Relaxed structures: BaGeCl4

In BaGeCl4, every Ba atom was replaced by Ca or Sr. Each began in the structure of BaGeCl4, and the atoms and the lattice relaxed within its symmetry.

SrGeCl4 (P4/nmm), held on the lattice of BaGeCl4, relaxed in rev-vdW-DF2 (VASP):
{"group": "P4/nmm", "origin": 2, "cell": {"a": 5.211, "c": 11.8}, "sites": [["Cl", "2b", 0.25, 0.75, 0.5], ["Cl", "2c", 0.25, 0.25, 0.3231], ["Cl", "4f", 0.25, 0.75, 0.1627], ["Ge", "2c", 0.25, 0.25, 0.126], ["Sr", "2c", 0.25, 0.25, 0.6425]]}
